Monoclinic RuCoNi2B4 from first principles

RuCoNi2B4 was modelled from FeCoNi2B4 (Pm; itself made from FeB by substitution) by replacing Fe by Ru.

How was it computed?
We optimised the atoms and lattice with plane-wave PBE in VASP, keeping the symmetry. For comparison we relaxed it with the machine-learned potential SevenNet-l3i5.

Computing times, on virtual CPUs of a shared server
Method | k-points | One run
PBE (VASP) | 10×12×7 | not given
rSCAN (Quantum ESPRESSO) | 10×12×7 | 6.4 min on 16 CPUs
SevenNet-l3i5 | n/a | under 1 s on 1 CPU
One run is the wall time to compute the 8-atom cell from scratch, at fixed geometry with those k-points, plus any analysis of its bands, orbitals and charges, which differs between methods.

The density of states is a broadened average over interpolated bands, and can be 20% or more from the value at the Fermi level itself. The properties listed below are for a state with no moment on Co or Ni.

Where are the atoms?
The crystal is monoclinic (Pm). Its primitive cell in POSCAR format:
RuCoNi2B4
1.0
4.0287 0 0.0449
0 3.0454 0
0.0604 0 5.5237
B Ru Co Ni
4 1 1 2
Direct
0.8792 0.5 0.0327
0.1017 0 0.9721
0.3831 0 0.4699
0.6266 0.5 0.5291
0.3834 0.5 0.1764
0.8781 0 0.3364
0.6255 0 0.8055
0.1225 0.5 0.6779

What does the calculation predict?
Method | Formation energy (eV/atom) | Volume per atom (Å³) | Bulk modulus (GPa) | Density of states at E_F (states/eV per atom)
PBE | −0.293 | 8.47 | n/a | 0.40
SevenNet-l3i5 | −0.260 | 8.58 | 276 | n/a

It has no band gap in PBE, and the states at the Fermi level are mainly Ni d, Ru d and Co d.

What is known of its stability?
At 0 K, SevenNet-l3i5 finds no imaginary vibration in a supercell of 32 atoms.